Relaxed structures: ZrTiN2

Films of ZrTiN2 with (110) faces were cut to different thicknesses. Each has the bulk's composition, and bare surfaces. Indices refer to the conventional cell of the ordered crystal (P4/mmm). On the cubic axes of the simpler crystal in which Ti and Zr aren't told apart, (110) is of the type {100}. The in-plane lattice was held at the bulk's, and all atoms relaxed.

The (110) surface of ZrTiN2 (P4/mmm), 4.4 Å film, relaxed in PBEsol (GPAW):
8
Lattice="4.3951 0 0 0 4.406 0 0 0 15.203" pbc="T T F"
N 0 0 6.483
Zr 2.198 0 6.516
N 2.198 2.203 6.536
Ti 0 2.203 6.668
Ti 0 0 8.535
N 2.198 0 8.667
N 0 2.203 8.72
Zr 2.198 2.203 8.687

The (110) surface of ZrTiN2 (P4/mmm), 11.0 Å film, relaxed in PBEsol (GPAW):
20
Lattice="4.3951 0 0 0 4.406 0 0 0 21.812" pbc="T T F"
N 2.198 2.203 6.433
N 0 0 6.519
Zr 2.198 0 6.556
Ti 0 2.203 6.708
Ti 0 0 8.73
N 2.198 0 8.668
N 0 2.203 8.744
Zr 2.198 2.203 8.714
N 0 0 10.906
Zr 2.198 0 10.906
Ti 0 2.203 10.906
N 2.198 2.203 10.906
Ti 0 0 13.082
N 2.198 0 13.144
N 0 2.203 13.068
Zr 2.198 2.203 13.098
Ti 0 2.203 15.104
N 0 0 15.293
Zr 2.198 0 15.256
N 2.198 2.203 15.379
